Relaxed structures from a DFT study of Mo on Hf's site in HfO2 (Pca21)

They can include metastable forms and reference structures, such as a clean host or a free molecule. Learned potentials proposed many of the starting structures, and made any amorphous part.

A periodic cell (Hf31MoO64, charge +2), relaxed in r2SCAN:
96
Lattice="10.4923 0 0 5.2462 -10.0601 0 5.2462 0 -10.1175" pbc="T T T"
Hf 15.928 -8.886 -10.096
Hf 13.304 -6.197 -10.093
Hf 18.459 -6.185 -10.057
Hf 10.678 -3.882 -10.106
Hf 15.895 -3.841 -10.115
Hf 8.091 -1.22 -10.07
O 19.926 -9.831 -8.935
O 14.524 -4.843 -8.852
O 6.695 -0.166 -8.878
O 14.588 -9.891 -8.838
O 11.907 -5.232 -8.836
O 17.147 -5.199 -8.844
O 9.288 -4.85 -8.85
O 11.985 -0.147 -8.826
O 11.151 -7.933 -8.443
O 16.443 -7.852 -8.321
O 8.568 -7.187 -8.291
O 13.808 -7.207 -8.303
O 5.969 -2.844 -8.319
O 11.212 -2.844 -8.332
O 8.596 -2.172 -8.291
O 13.839 -2.137 -8.317
Hf 12.978 -8.902 -7.585
Hf 10.317 -6.195 -7.572
Hf 15.55 -6.195 -7.558
Hf 7.7 -3.847 -7.564
Hf 12.942 -3.834 -7.579
Hf 5.1 -1.181 -7.578
Hf 18.17 -8.832 -7.53
Hf 10.358 -1.177 -7.547
O 9.074 -9.872 -6.361
O 14.318 -9.864 -6.313
O 6.451 -5.207 -6.32
O 11.694 -5.201 -6.318
O 9.086 -4.845 -6.328
O 14.309 -4.838 -6.319
O 6.464 -0.18 -6.337
O 11.688 -0.164 -6.278
O 7.141 -7.87 -5.761
O 12.375 -7.855 -5.848
O 9.769 -7.216 -5.799
O 15.023 -7.2 -5.762
O 7.162 -2.85 -5.779
O 12.399 -2.83 -5.799
O 4.542 -2.16 -5.788
O 9.785 -2.169 -5.767
Hf 10.665 -8.888 -5.062
Hf 8.047 -6.192 -5.056
Hf 13.272 -6.202 -5.057
Hf 5.412 -3.835 -5.059
Hf 8.038 -1.169 -5.053
Hf 13.287 -1.165 -5.051
Hf 15.896 -8.872 -5.012
Hf 10.671 -3.848 -5.046
O 9.277 -9.858 -3.798
O 14.519 -9.88 -3.777
O 6.647 -5.224 -3.793
O 11.914 -5.216 -3.781
O 9.28 -4.845 -3.794
O 14.529 -4.829 -3.799
O 6.651 -0.187 -3.799
O 11.916 -0.197 -3.729
O 11.211 -7.871 -3.274
O 3.336 -2.186 -3.268
O 5.965 -7.881 -3.219
O 8.568 -7.201 -3.243
O 13.848 -7.215 -3.241
O 5.957 -2.864 -3.244
O 11.207 -2.862 -3.245
O 8.573 -2.176 -3.241
Hf 5.094 -6.166 -2.598
Hf 7.717 -8.872 -2.521
Hf 12.928 -8.878 -2.531
Hf 10.319 -6.2 -2.522
Hf 7.698 -3.858 -2.523
Hf 12.947 -3.86 -2.517
Hf 5.063 -1.184 -2.53
Hf 10.296 -1.196 -2.534
O 9.037 -9.919 -1.256
O 6.446 -5.283 -1.25
O 3.827 -4.977 -1.256
O 9.071 -4.848 -1.258
O 6.45 -0.192 -1.254
O 14.339 -9.836 -1.233
O 11.678 -5.206 -1.245
O 1.083 -0.093 -1.19
O 12.43 -7.865 -0.732
O 9.754 -7.242 -0.74
O 7.172 -2.881 -0.716
O 1.91 -2.831 -0.739
O 4.539 -2.23 -0.742
O 9.778 -2.168 -0.736
O 7.136 -7.966 -0.616
O 4.621 -7.42 -0.631
Mo 5.433 -8.894 -0.004
Hf 8.038 -1.192 -0.001

A periodic cell (Hf31MoO64, atomic moments summing to 1.9 μB), relaxed in r2SCAN:
96
Lattice="10.4923 0 0 5.2462 -10.0601 0 5.2462 0 -10.1175" pbc="T T T"
Mo 10.696 -8.906 -10.081
Hf 15.909 -8.889 -10.112
Hf 13.28 -6.207 -10.107
Hf 18.541 -6.224 -10.097
Hf 10.667 -3.853 -10.104
Hf 15.911 -3.861 -10.108
Hf 8.045 -1.179 -10.106
Hf 13.296 -1.164 -10.111
O 14.525 -9.874 -8.851
O 19.769 -9.853 -8.858
O 11.912 -5.213 -8.845
O 17.157 -5.216 -8.849
O 9.292 -4.842 -8.843
O 14.531 -4.843 -8.847
O 6.641 -0.198 -8.848
O 11.904 -0.188 -8.848
O 11.207 -7.883 -8.374
O 16.443 -7.885 -8.311
O 8.57 -7.191 -8.281
O 13.82 -7.209 -8.308
O 5.95 -2.858 -8.302
O 11.198 -2.856 -8.299
O 8.572 -2.171 -8.302
O 13.822 -2.163 -8.304
Hf 12.947 -8.894 -7.585
Hf 18.189 -8.884 -7.582
Hf 10.32 -6.199 -7.581
Hf 15.568 -6.203 -7.581
Hf 7.696 -3.857 -7.576
Hf 12.945 -3.851 -7.577
Hf 5.071 -1.168 -7.584
Hf 10.322 -1.173 -7.577
O 9.071 -9.878 -6.325
O 14.317 -9.875 -6.324
O 6.448 -5.216 -6.319
O 11.696 -5.21 -6.32
O 9.077 -4.846 -6.32
O 14.318 -4.845 -6.316
O 6.451 -0.183 -6.323
O 11.697 -0.186 -6.314
O 7.163 -7.885 -5.778
O 12.397 -7.873 -5.808
O 9.789 -7.209 -5.784
O 15.027 -7.21 -5.784
O 7.165 -2.859 -5.771
O 12.411 -2.854 -5.773
O 4.54 -2.176 -5.774
O 9.788 -2.172 -5.775
Hf 15.911 -8.884 -5.051
Hf 8.041 -6.204 -5.051
Hf 10.665 -8.889 -5.048
Hf 13.29 -6.206 -5.05
Hf 5.42 -3.857 -5.042
Hf 10.665 -3.853 -5.046
Hf 8.043 -1.177 -5.048
Hf 13.292 -1.175 -5.044
O 9.292 -9.878 -3.794
O 14.538 -9.877 -3.794
O 6.673 -5.215 -3.786
O 11.917 -5.215 -3.792
O 14.542 -4.853 -3.782
O 9.294 -4.846 -3.788
O 6.671 -0.181 -3.793
O 11.913 -0.191 -3.773
O 5.963 -7.877 -3.27
O 11.208 -7.881 -3.254
O 8.584 -7.208 -3.254
O 13.828 -7.213 -3.252
O 5.959 -2.852 -3.244
O 11.205 -2.856 -3.241
O 3.337 -2.183 -3.245
O 8.583 -2.171 -3.241
Hf 7.691 -8.876 -2.515
Hf 12.954 -8.886 -2.517
Hf 5.082 -6.221 -2.505
Hf 10.324 -6.204 -2.519
Hf 7.701 -3.853 -2.517
Hf 12.948 -3.864 -2.515
Hf 5.077 -1.173 -2.522
Hf 10.323 -1.168 -2.512
O 9.074 -9.881 -1.264
O 14.338 -9.87 -1.264
O 6.451 -5.21 -1.257
O 11.695 -5.218 -1.26
O 3.829 -4.869 -1.251
O 9.072 -4.849 -1.258
O 6.459 -0.189 -1.263
O 1.206 -0.169 -1.234
O 7.143 -7.873 -0.742
O 12.398 -7.888 -0.717
O 4.534 -7.239 -0.701
O 9.772 -7.214 -0.723
O 1.917 -2.854 -0.719
O 7.164 -2.853 -0.711
O 4.537 -2.179 -0.719
O 9.785 -2.178 -0.716

A periodic cell (Hf31MoO64, charge -2, atomic moments summing to 1.9 μB), relaxed in r2SCAN:
96
Lattice="10.4923 0 0 5.2462 -10.0601 0 5.2462 0 -10.1175" pbc="T T T"
Hf 13.286 -6.196 -10.113
Hf 18.584 -6.246 -10.105
Hf 15.922 -3.87 -10.106
Hf 10.647 -3.838 -10.115
Hf 13.302 -1.151 -10.115
Mo 11.028 -8.802 -9.857
O 14.526 -9.899 -8.899
O 19.788 -9.878 -8.879
O 17.152 -5.244 -8.854
O 11.902 -0.192 -8.871
O 11.889 -5.242 -8.838
O 9.274 -4.82 -8.845
O 14.522 -4.83 -8.846
O 6.633 -0.375 -8.773
O 16.435 -7.908 -8.296
O 8.55 -7.166 -8.264
O 13.82 -7.178 -8.308
O 5.923 -2.913 -8.274
O 11.207 -2.867 -8.309
O 8.583 -2.194 -8.314
O 13.814 -2.183 -8.284
O 11.096 -7.906 -7.968
Hf 12.884 -8.88 -7.64
Hf 18.225 -8.902 -7.626
Hf 15.568 -6.208 -7.593
Hf 7.68 -3.855 -7.592
Hf 12.942 -3.869 -7.574
Hf 5.06 -1.171 -7.599
Hf 10.309 -1.175 -7.611
Hf 10.288 -6.155 -7.53
O 14.341 -9.885 -6.378
O 11.722 -0.207 -6.361
O 9.087 -9.87 -6.336
O 6.442 -5.226 -6.311
O 11.695 -5.2 -6.297
O 9.056 -4.83 -6.302
O 14.321 -4.843 -6.309
O 6.455 -0.197 -6.301
O 7.184 -7.904 -5.8
O 15.041 -7.202 -5.791
O 7.163 -2.859 -5.776
O 12.412 -2.86 -5.769
O 4.536 -2.179 -5.756
O 9.796 -2.174 -5.799
O 12.448 -7.898 -5.69
O 9.786 -7.159 -5.701
Hf 10.685 -8.866 -5.072
Hf 15.912 -8.903 -5.113
Hf 8.045 -1.157 -5.082
Hf 13.293 -1.172 -5.066
Hf 8.027 -6.216 -5.038
Hf 13.31 -6.214 -5.021
Hf 5.421 -3.862 -5.035
Hf 10.663 -3.834 -5.02
O 14.534 -9.861 -3.85
O 9.284 -9.874 -3.824
O 6.692 -5.195 -3.779
O 11.925 -5.211 -3.783
O 14.562 -4.862 -3.768
O 9.301 -4.846 -3.784
O 6.661 -0.198 -3.79
O 11.889 -0.201 -3.832
O 5.947 -7.876 -3.345
O 8.58 -7.203 -3.255
O 8.593 -2.193 -3.305
O 11.179 -7.895 -3.231
O 13.825 -7.197 -3.204
O 11.195 -2.856 -3.227
O 5.95 -2.842 -3.245
O 3.318 -2.172 -3.25
Hf 7.663 -8.889 -2.568
Hf 12.94 -8.903 -2.528
Hf 10.322 -6.207 -2.525
Hf 12.948 -3.857 -2.505
Hf 7.704 -3.834 -2.522
Hf 5.064 -1.157 -2.537
Hf 10.307 -1.133 -2.497
Hf 5.106 -6.271 -2.446
O 14.167 -10.046 -1.404
O 9.059 -9.84 -1.296
O 11.702 -5.222 -1.269
O 6.448 -5.15 -1.257
O 3.827 -4.842 -1.251
O 9.071 -4.841 -1.265
O 1.239 -0.192 -1.288
O 6.38 -0.17 -1.266
O 7.186 -7.737 -0.932
O 12.424 -7.907 -0.704
O 4.594 -7.177 -0.664
O 9.809 -7.177 -0.7
O 1.921 -2.869 -0.702
O 7.154 -2.828 -0.724
O 4.521 -2.167 -0.735
O 9.794 -2.206 -0.714
Hf 10.647 -8.881 -0.007
Hf 2.771 -1.136 -0.022

A periodic cell (Hf31MoO64, charge -4), relaxed in r2SCAN:
96
Lattice="10.4923 0 0 5.2462 -10.0601 0 5.2462 0 -10.1175" pbc="T T T"
Hf 15.886 -3.891 -10.116
Hf 13.137 -6.448 -9.948
Mo 11.257 -8.662 -9.832
O 14.569 -9.923 -8.91
O 19.761 -9.886 -8.876
O 17.148 -5.231 -8.852
O 9.263 -4.818 -8.865
O 11.904 -0.193 -8.9
O 11.873 -5.214 -8.805
O 14.518 -4.851 -8.83
O 6.632 -0.359 -8.781
O 16.429 -7.906 -8.31
O 8.546 -7.158 -8.269
O 5.925 -2.904 -8.279
O 11.217 -2.865 -8.305
O 8.585 -2.194 -8.32
O 13.825 -2.196 -8.291
O 13.822 -7.133 -8.092
O 11.035 -8.02 -7.757
Hf 18.242 -8.911 -7.663
Hf 12.881 -8.872 -7.631
Hf 10.311 -6.191 -7.559
Hf 15.593 -6.192 -7.577
Hf 12.968 -3.891 -7.587
Hf 7.691 -3.844 -7.605
Hf 5.063 -1.153 -7.618
Hf 10.316 -1.191 -7.627
O 9.103 -9.872 -6.353
O 14.364 -9.907 -6.392
O 11.755 -0.23 -6.406
O 6.468 -5.23 -6.301
O 11.73 -5.241 -6.291
O 9.086 -4.837 -6.331
O 14.353 -4.824 -6.291
O 6.481 -0.229 -6.296
O 7.21 -7.918 -5.837
O 15.082 -7.189 -5.764
O 7.184 -2.875 -5.778
O 12.425 -2.881 -5.777
O 4.558 -2.19 -5.766
O 9.811 -2.192 -5.797
O 9.807 -7.138 -5.682
O 12.498 -7.934 -5.584
Hf 15.92 -8.923 -5.17
Hf 10.703 -8.853 -5.097
Hf 8.045 -6.223 -5.054
Hf 8.056 -1.174 -5.083
Hf 13.315 -1.193 -5.104
Hf 13.356 -6.211 -4.994
Hf 5.438 -3.875 -5.013
Hf 10.682 -3.868 -5.033
O 9.297 -9.897 -3.866
O 14.543 -9.877 -3.873
O 11.888 -0.231 -3.895
O 6.742 -5.201 -3.764
O 11.95 -5.212 -3.771
O 9.323 -4.87 -3.799
O 14.609 -4.893 -3.755
O 6.668 -0.201 -3.8
O 5.94 -7.909 -3.455
O 8.602 -7.241 -3.315
O 5.951 -2.839 -3.251
O 3.319 -2.185 -3.277
O 8.578 -2.212 -3.303
O 11.164 -7.904 -3.202
O 13.847 -7.205 -3.175
O 11.186 -2.862 -3.244
Hf 7.652 -8.923 -2.642
Hf 5.069 -1.158 -2.553
Hf 12.934 -8.896 -2.546
Hf 10.269 -6.215 -2.489
Hf 7.715 -3.858 -2.471
Hf 12.944 -3.846 -2.486
Hf 10.299 -1.143 -2.517
Hf 5.177 -6.35 -2.393
O 14.166 -10.04 -1.427
O 1.232 -0.197 -1.369
O 9.075 -9.803 -1.35
O 11.687 -5.241 -1.258
O 9.084 -4.838 -1.278
O 6.385 -0.171 -1.285
O 7.026 -7.597 -1.244
O 6.385 -5.087 -1.244
O 3.8 -4.822 -1.25
O 4.506 -2.141 -0.761
O 12.404 -7.904 -0.71
O 4.542 -7.161 -0.663
O 9.727 -7.215 -0.662
O 1.889 -2.844 -0.72
O 7.147 -2.802 -0.714
O 9.788 -2.202 -0.721
Hf 10.646 -8.895 -0.027
Hf 13.331 -6.231 -0.004
Hf 5.374 -3.805 -0.002
Hf 8.073 -1.138 -0.008
Hf 2.73 -1.029 -0.041

A periodic cell (Hf31MoO64, charge -3, atomic moments summing to 1 μB), relaxed in r2SCAN:
96
Lattice="10.4923 0 0 5.2462 -10.0601 0 5.2462 0 -10.1175" pbc="T T T"
Hf 15.878 -3.898 -10.114
Hf 10.638 -3.823 -10.113
Hf 13.123 -6.407 -9.976
Mo 11.151 -8.597 -9.84
O 14.536 -9.898 -8.907
O 19.787 -9.85 -8.893
O 17.148 -5.229 -8.853
O 9.268 -4.819 -8.863
O 11.902 -0.187 -8.892
O 11.879 -5.188 -8.796
O 14.515 -4.844 -8.83
O 6.647 -0.289 -8.816
O 16.43 -7.902 -8.308
O 8.556 -7.16 -8.279
O 5.939 -2.885 -8.294
O 11.218 -2.85 -8.307
O 8.58 -2.185 -8.329
O 13.83 -2.17 -8.289
O 13.807 -7.138 -8.132
O 11.057 -8.028 -7.788
Hf 18.242 -8.905 -7.654
Hf 12.909 -8.889 -7.609
Hf 10.32 -6.19 -7.56
Hf 15.583 -6.192 -7.58
Hf 7.692 -3.851 -7.601
Hf 12.969 -3.868 -7.576
Hf 10.319 -1.181 -7.624
Hf 5.078 -1.137 -7.634
O 9.107 -9.875 -6.355
O 14.363 -9.902 -6.382
O 11.749 -0.225 -6.394
O 6.464 -5.228 -6.308
O 11.727 -5.234 -6.291
O 9.086 -4.843 -6.331
O 14.348 -4.829 -6.294
O 6.49 -0.237 -6.305
O 7.207 -7.916 -5.829
O 15.071 -7.197 -5.776
O 7.188 -2.88 -5.775
O 12.425 -2.878 -5.767
O 4.561 -2.186 -5.777
O 9.81 -2.192 -5.807
O 9.806 -7.153 -5.695
O 12.495 -7.942 -5.616
Hf 15.922 -8.92 -5.151
Hf 10.7 -8.864 -5.094
Hf 8.047 -6.223 -5.053
Hf 8.064 -1.182 -5.072
Hf 13.319 -1.193 -5.1
Hf 13.339 -6.214 -5.01
Hf 5.434 -3.868 -5.024
Hf 10.679 -3.865 -5.03
O 9.301 -9.899 -3.853
O 14.549 -9.881 -3.863
O 11.893 -0.236 -3.874
O 6.725 -5.207 -3.767
O 11.941 -5.219 -3.774
O 9.317 -4.87 -3.795
O 14.594 -4.887 -3.764
O 6.672 -0.207 -3.799
O 5.94 -7.902 -3.433
O 8.593 -7.237 -3.303
O 3.326 -2.19 -3.272
O 8.594 -2.213 -3.293
O 11.164 -7.907 -3.213
O 13.836 -7.204 -3.193
O 11.191 -2.865 -3.235
O 5.957 -2.845 -3.25
Hf 7.662 -8.93 -2.643
Hf 5.075 -1.166 -2.551
Hf 12.936 -8.897 -2.543
Hf 10.27 -6.223 -2.489
Hf 7.718 -3.865 -2.479
Hf 12.946 -3.863 -2.506
Hf 10.314 -1.139 -2.497
Hf 5.151 -6.317 -2.435
O 14.171 -10.038 -1.418
O 9.048 -9.84 -1.319
O 11.684 -5.24 -1.258
O 9.068 -4.852 -1.265
O 3.805 -4.831 -1.256
O 1.25 -0.165 -1.317
O 6.38 -0.172 -1.281
O 7.056 -7.662 -1.188
O 6.399 -5.124 -1.235
O 12.397 -7.897 -0.715
O 4.541 -7.175 -0.69
O 9.719 -7.223 -0.664
O 1.902 -2.861 -0.72
O 7.153 -2.809 -0.719
O 4.512 -2.156 -0.748
O 9.795 -2.2 -0.715
Hf 10.647 -8.891 -0.021
Hf 13.323 -6.226 -0.007
Hf 2.75 -1.123 -0.043
Hf 8.069 -1.137 -0.005

A periodic cell (Hf31MoO64, charge -1, atomic moments summing to 2.8 μB), relaxed in r2SCAN:
96
Lattice="10.4923 0 0 5.2462 -10.0601 0 5.2462 0 -10.1175" pbc="T T T"
Hf 18.556 -6.229 -10.11
Hf 15.919 -3.865 -10.112
Mo 10.802 -8.806 -9.944
O 14.524 -9.873 -8.863
O 19.758 -9.873 -8.865
O 11.896 -0.19 -8.864
O 11.901 -5.222 -8.847
O 17.152 -5.225 -8.848
O 9.278 -4.823 -8.847
O 14.529 -4.838 -8.848
O 6.67 -0.207 -8.815
O 16.441 -7.892 -8.304
O 8.568 -7.181 -8.28
O 13.819 -7.207 -8.314
O 5.945 -2.861 -8.301
O 11.2 -2.86 -8.311
O 8.571 -2.17 -8.304
O 13.82 -2.173 -8.291
O 11.194 -7.874 -8.133
Hf 12.957 -8.885 -7.558
Hf 18.201 -8.892 -7.608
Hf 10.3 -6.166 -7.554
Hf 15.571 -6.204 -7.586
Hf 7.687 -3.851 -7.587
Hf 12.943 -3.855 -7.577
Hf 5.069 -1.158 -7.599
Hf 10.318 -1.176 -7.599
O 9.08 -9.867 -6.33
O 14.334 -9.881 -6.335
O 6.443 -5.218 -6.319
O 11.694 -5.206 -6.308
O 9.063 -4.838 -6.312
O 14.318 -4.844 -6.318
O 6.457 -0.193 -6.312
O 11.708 -0.192 -6.344
O 7.174 -7.89 -5.788
O 15.035 -7.206 -5.789
O 7.162 -2.859 -5.777
O 12.411 -2.855 -5.772
O 4.541 -2.172 -5.776
O 9.792 -2.176 -5.793
O 12.436 -7.902 -5.729
O 9.793 -7.185 -5.739
Hf 10.67 -8.881 -5.053
Hf 15.92 -8.893 -5.073
Hf 8.047 -1.18 -5.054
Hf 13.293 -1.17 -5.06
Hf 8.036 -6.214 -5.038
Hf 13.298 -6.204 -5.037
Hf 5.417 -3.855 -5.047
Hf 10.663 -3.842 -5.028
O 9.285 -9.878 -3.802
O 14.54 -9.871 -3.825
O 6.675 -5.205 -3.791
O 11.919 -5.214 -3.788
O 9.296 -4.854 -3.788
O 14.543 -4.853 -3.784
O 6.665 -0.197 -3.791
O 11.904 -0.181 -3.823
O 5.957 -7.879 -3.282
O 3.324 -2.176 -3.251
O 8.586 -2.2 -3.286
O 11.187 -7.894 -3.242
O 8.572 -7.208 -3.237
O 13.82 -7.206 -3.241
O 5.95 -2.852 -3.248
O 11.199 -2.857 -3.234
Hf 7.672 -8.9 -2.519
Hf 12.95 -8.903 -2.522
Hf 5.076 -6.235 -2.49
Hf 10.323 -6.212 -2.524
Hf 7.702 -3.851 -2.527
Hf 12.944 -3.857 -2.514
Hf 5.07 -1.167 -2.528
Hf 10.316 -1.148 -2.499
O 14.211 -10.005 -1.361
O 9.079 -9.858 -1.269
O 6.456 -5.202 -1.262
O 11.702 -5.227 -1.267
O 3.831 -4.84 -1.258
O 9.078 -4.84 -1.266
O 1.263 -0.253 -1.306
O 6.407 -0.181 -1.264
O 7.195 -7.849 -0.752
O 12.411 -7.9 -0.712
O 4.538 -7.185 -0.717
O 9.799 -7.186 -0.71
O 1.929 -2.882 -0.697
O 7.154 -2.85 -0.729
O 4.526 -2.173 -0.724
O 9.788 -2.202 -0.713
Hf 10.654 -8.884 -0.003
Hf 8.045 -6.186 0.001
Hf 5.412 -3.853 -0.001
Hf 2.777 -1.16 -0.016
Hf 8.043 -1.165 -0.003

A periodic cell (Hf31MoO64, charge +1, atomic moments summing to 0.9 μB), relaxed in r2SCAN:
96
Lattice="10.4923 0 0 5.2462 -10.0601 0 5.2462 0 -10.1175" pbc="T T T"
Mo 10.695 -8.864 -10.116
Hf 15.917 -8.885 -10.104
Hf 13.295 -6.19 -10.105
Hf 18.511 -6.21 -10.09
Hf 10.677 -3.861 -10.107
Hf 15.909 -3.847 -10.113
Hf 8.064 -1.196 -10.087
Hf 13.304 -1.165 -10.109
O 19.838 -9.82 -8.873
O 17.156 -5.212 -8.855
O 14.527 -4.845 -8.853
O 6.66 -0.188 -8.868
O 14.553 -9.883 -8.841
O 11.907 -5.23 -8.839
O 9.293 -4.843 -8.849
O 11.941 -0.171 -8.838
O 11.15 -7.941 -8.426
O 16.441 -7.872 -8.316
O 8.567 -7.186 -8.294
O 13.799 -7.213 -8.315
O 5.957 -2.853 -8.312
O 11.202 -2.852 -8.314
O 8.582 -2.173 -8.304
O 13.827 -2.149 -8.31
Hf 12.962 -8.907 -7.587
Hf 18.191 -8.864 -7.565
Hf 10.312 -6.195 -7.579
Hf 15.557 -6.204 -7.575
Hf 7.694 -3.854 -7.575
Hf 12.941 -3.843 -7.579
Hf 5.081 -1.168 -7.59
Hf 10.34 -1.176 -7.562
O 9.073 -9.877 -6.332
O 14.314 -9.871 -6.316
O 6.446 -5.214 -6.323
O 11.691 -5.206 -6.321
O 9.08 -4.85 -6.329
O 14.312 -4.843 -6.32
O 6.456 -0.183 -6.331
O 11.693 -0.177 -6.297
O 7.156 -7.879 -5.773
O 12.381 -7.86 -5.844
O 9.778 -7.214 -5.797
O 15.023 -7.21 -5.783
O 7.168 -2.857 -5.776
O 12.407 -2.843 -5.789
O 4.543 -2.17 -5.784
O 9.786 -2.173 -5.774
Hf 10.667 -8.886 -5.057
Hf 8.041 -6.201 -5.053
Hf 13.281 -6.205 -5.059
Hf 5.416 -3.846 -5.053
Hf 15.908 -8.877 -5.035
Hf 10.668 -3.85 -5.047
Hf 8.041 -1.176 -5.047
Hf 13.293 -1.174 -5.048
O 9.288 -9.864 -3.79
O 14.534 -9.876 -3.778
O 6.659 -5.219 -3.788
O 11.916 -5.213 -3.79
O 9.286 -4.842 -3.793
O 14.537 -4.842 -3.791
O 6.666 -0.178 -3.795
O 11.922 -0.196 -3.75
O 5.966 -7.878 -3.251
O 11.211 -7.871 -3.269
O 13.834 -7.211 -3.26
O 3.34 -2.183 -3.258
O 8.573 -7.199 -3.245
O 5.96 -2.853 -3.247
O 11.206 -2.854 -3.248
O 8.578 -2.167 -3.236
Hf 7.708 -8.876 -2.524
Hf 12.943 -8.874 -2.521
Hf 5.087 -6.197 -2.547
Hf 10.322 -6.199 -2.524
Hf 7.698 -3.851 -2.519
Hf 12.948 -3.859 -2.522
Hf 5.073 -1.176 -2.524
Hf 10.313 -1.18 -2.517
O 9.053 -9.896 -1.257
O 6.455 -5.234 -1.257
O 11.691 -5.209 -1.256
O 3.83 -4.909 -1.255
O 9.078 -4.839 -1.259
O 6.46 -0.187 -1.259
O 14.353 -9.823 -1.228
O 1.138 -0.096 -1.218
O 7.117 -7.912 -0.678
O 12.395 -7.87 -0.729
O 4.557 -7.321 -0.713
O 9.753 -7.228 -0.736
O 7.174 -2.857 -0.709
O 1.912 -2.832 -0.74
O 4.541 -2.198 -0.729
O 9.789 -2.163 -0.723

A periodic cell (Hf31MoO64, charge -3, atomic moments summing to 1 μB), relaxed in r2SCAN:
96
Lattice="10.4923 0 0 5.2462 -10.0601 0 5.2462 0 -10.1175" pbc="T T T"
Hf 15.887 -3.889 -10.105
Hf 10.651 -3.822 -10.101
Hf 13.13 -6.362 -9.964
Mo 11.023 -8.514 -9.722
O 14.521 -9.873 -8.894
O 19.778 -9.818 -8.879
O 9.277 -4.822 -8.87
O 11.9 -0.177 -8.881
O 17.153 -5.221 -8.844
O 11.907 -5.138 -8.783
O 14.529 -4.833 -8.82
O 6.651 -0.238 -8.819
O 16.423 -7.897 -8.286
O 8.552 -7.156 -8.265
O 5.946 -2.867 -8.282
O 11.217 -2.826 -8.299
O 8.576 -2.172 -8.312
O 13.835 -2.145 -8.282
O 13.787 -7.124 -8.117
Hf 12.912 -8.883 -7.568
Hf 18.228 -8.898 -7.635
O 11.014 -8.124 -7.643
Hf 10.353 -6.225 -7.581
Hf 15.586 -6.183 -7.567
Hf 7.704 -3.851 -7.593
Hf 12.979 -3.838 -7.562
Hf 10.313 -1.16 -7.615
Hf 5.091 -1.118 -7.63
O 14.369 -9.89 -6.358
O 11.744 -0.209 -6.379
O 9.105 -9.87 -6.343
O 6.473 -5.222 -6.305
O 11.739 -5.242 -6.29
O 9.102 -4.843 -6.338
O 14.358 -4.814 -6.293
O 6.508 -0.266 -6.287
O 7.205 -7.907 -5.8
O 15.076 -7.178 -5.752
O 7.195 -2.887 -5.758
O 12.422 -2.872 -5.753
O 4.559 -2.175 -5.773
O 9.811 -2.186 -5.795
O 12.51 -7.954 -5.585
O 9.807 -7.133 -5.648
Hf 10.7 -8.861 -5.098
Hf 15.924 -8.905 -5.119
Hf 8.067 -1.183 -5.053
Hf 13.316 -1.177 -5.083
Hf 8.051 -6.211 -5.042
Hf 13.324 -6.199 -5.019
Hf 5.438 -3.851 -5.028
Hf 10.673 -3.872 -5.033
O 11.892 -0.207 -3.874
O 9.298 -9.884 -3.841
O 14.547 -9.873 -3.845
O 6.697 -5.203 -3.762
O 11.923 -5.214 -3.773
O 9.3 -4.857 -3.787
O 14.563 -4.857 -3.773
O 6.67 -0.198 -3.786
O 5.937 -7.894 -3.366
O 3.32 -2.172 -3.256
O 8.587 -2.212 -3.279
O 11.154 -7.906 -3.194
O 8.561 -7.213 -3.247
O 13.813 -7.181 -3.203
O 11.188 -2.861 -3.229
O 5.948 -2.844 -3.237
Hf 7.65 -8.927 -2.592
Hf 12.94 -8.887 -2.532
Hf 5.106 -6.265 -2.472
Hf 10.265 -6.223 -2.48
Hf 7.715 -3.862 -2.478
Hf 12.935 -3.851 -2.506
Hf 5.077 -1.152 -2.541
Hf 10.319 -1.136 -2.484
O 14.183 -10.026 -1.401
O 9.073 -9.837 -1.3
O 11.687 -5.241 -1.254
O 3.814 -4.823 -1.264
O 9.063 -4.846 -1.25
O 1.3 -0.27 -1.343
O 6.395 -0.171 -1.27
O 6.409 -5.164 -1.221
O 7.095 -7.777 -1.015
O 4.514 -7.19 -0.75
O 12.397 -7.891 -0.7
O 1.919 -2.89 -0.689
O 7.155 -2.814 -0.716
O 4.517 -2.154 -0.733
O 9.796 -2.196 -0.696
O 9.731 -7.203 -0.637
Hf 10.648 -8.887 -0.012
Hf 13.327 -6.214 -0.005
Hf 2.749 -1.129 -0.042
Hf 8.067 -1.132 -0.004
